Relaxed structures: Sn2S3Se

Superlattices of Sn2S3Se and Ge2S3Se were built with (0001) interfaces. Each has n planes of Sn and then n of Ge, and n was varied. Each stands free: its atoms and lattice relaxed, so the two kinds of layer share one in-plane lattice. The two pure crystals are given unstrained, in the same structure.

SnGeS3Se (P3m1), 1 + 1 superlattice, relaxed in PBE+D3(BJ) (VASP):
{"group": "P3m1", "cell": {"a": 3.581, "c": 11.699}, "sites": [["Ge", "1b", "1/3", "2/3", 0.6281], ["S", "1a", 0, 0, 0.5118], ["S", "1a", 0, 0, 0.9879], ["S", "1c", "2/3", "1/3", 0.7433], ["Se", "1b", "1/3", "2/3", 0.2615], ["Sn", "1c", "2/3", "1/3", 0.1173]]}

SnGeS3Se (P3m1), 2 + 2 superlattice, relaxed in PBE+D3(BJ) (VASP):
{"group": "P3m1", "cell": {"a": 3.586, "c": 23.371}, "sites": [["Ge", "1b", "1/3", "2/3", 0.3187], ["Ge", "1c", "2/3", "1/3", 0.5541], ["S", "1a", 0, 0, 0.2604], ["S", "1a", 0, 0, 0.4957], ["S", "1a", 0, 0, 0.7452], ["S", "1a", 0, 0, 0.9986], ["S", "1c", "2/3", "1/3", 0.3761], ["S", "1c", "2/3", "1/3", 0.8744], ["Se", "1b", "1/3", "2/3", 0.1352], ["Se", "1b", "1/3", "2/3", 0.6183], ["Sn", "1b", "1/3", "2/3", 0.8099], ["Sn", "1c", "2/3", "1/3", 0.0633]]}
